Monoclinic Mn4Ti2O9F2 from first principles

The starting structure is that of Pb2Ti4O9F2 (C2/m), with Ti replaced by Mn, and Pb replaced by Ti.

Method
VASP relaxed the atoms and the lattice in PBE+U, with PBE PAW potentials (O, F, Ti_pv, Mn_pv), a 520 eV cutoff, Gaussian smearing of 0.05 eV, U = 3.9 eV on Mn d and 7×7×7 k-points along the computed cell's own vectors. r2SCAN was run once at that geometry, with no U, from the same starting spins. The spins are collinear and spin–orbit coupling is left out, so no moment has an orbital part. An atom's moment is the part within a sphere round it, so the atoms' moments needn't add up to the cell's. In a test, such moments on V to Ni lay typically 0.2 to 0.4 μB from measured ordered moments. In a test, a search of spin orders like the one below ended with antiparallel spins for three in four known antiferromagnets, and with parallel ones for seven in eight ferromagnets.

Computing times, on virtual CPUs of a shared Intel Xeon server
Method | k-points | Work | Runs | Total CPU time
PBE+U (VASP) | 7×7×7 | 1 cell of 17 atoms, relaxed | 12 | 19 h
r2SCAN (VASP) | 7×7×7 | 1 cell of 17 atoms, fixed geometry | 1 | 4.1 h
A total includes any relaxation, mostly from another method's geometry, and further runs for band edges, spin states, other properties or references, whose cells and meshes can differ.

A machine-learned potential finds that the relaxed structure, once disturbed, distorts and gains about 71 meV per atom or more. The atoms moved far, or the cell changed much in shape, as it relaxed. So its bonds may not be those of the starting structure. In a metal, r2SCAN tends to overstate moments. The PBE+U formation energy is against the pure elements, each relaxed by the same method but with no U on Mn. It includes the fitted corrections of Wang et al. (2021) that the Materials Project uses: −0.687 eV for each O, −0.462 eV for each F and −1.668 eV for each Mn. In a test on known compounds, such values lay typically 0.05 eV per atom from measured enthalpies, and over 0.18 in one case of ten. It doesn't show whether the crystal is stable against other compounds.

Structure
The crystal is monoclinic, C2/m (No. 12), with a = 13.372 Å, b = 3.223 Å, c = 11.230 Å, β = 115.0°. These and the sites are of the conventional cell, and the computed one has 17 atoms.

Element | Site | Position | Spin moment in PBE+U (μB) | Spin moment in r2SCAN (μB)
O | 4i | 0.0906, 0, 0.2887 | −0.08 | 0.01
O | 4i | 0.3206, 0, 0.4578 | 0.00 | 0.05
O | 2b | 0, 1/2, 0 | −0.22 | −0.08
O | 4i | 0.0733, 0, 0.6206 | −0.06 | −0.01
O | 4i | 0.7254, 0, 0.2143 | −0.03 | −0.02
F | 4i | 0.3898, 0, 0.1750 | 0.01 | 0.02
Ti | 4i | 0.3107, 0, 0.2839 | 0.11 | 0.13
Mn | 4i | 0.5552, 0, 0.1779 | 4.03 | 3.83
Mn | 4i | 0.0912, 0, 0.4580 | 3.85 | 3.68

Results
Property | Method and value
Net spin moment of the 17-atom cell | PBE+U gives 16.00 μB, r2SCAN gives 16.00 μB
Formation energy | PBE+U gives −2.487 eV/atom
Volume | PBE+U gives 12.90 Å³ per atom

In PBE+U the state given has parallel spins, and no gap or one of under 0.1 eV. Its spins started with sizes of 0.6 μB on Ti and 5 μB on Mn. The crystal was first relaxed from a start with parallel spins, and two other patterns of signs were then tried at that geometry. The first state is the one given. The nearest other had antiparallel spins that don't cancel, with a net moment of 8.00 μB for this cell, and lay 105 meV per atom of Mn above it. An order that wasn't tried may lie lower. The relaxation kept the symmetry of the atoms and their starting spins. Any distortions of under 0.02 Å were then averaged out.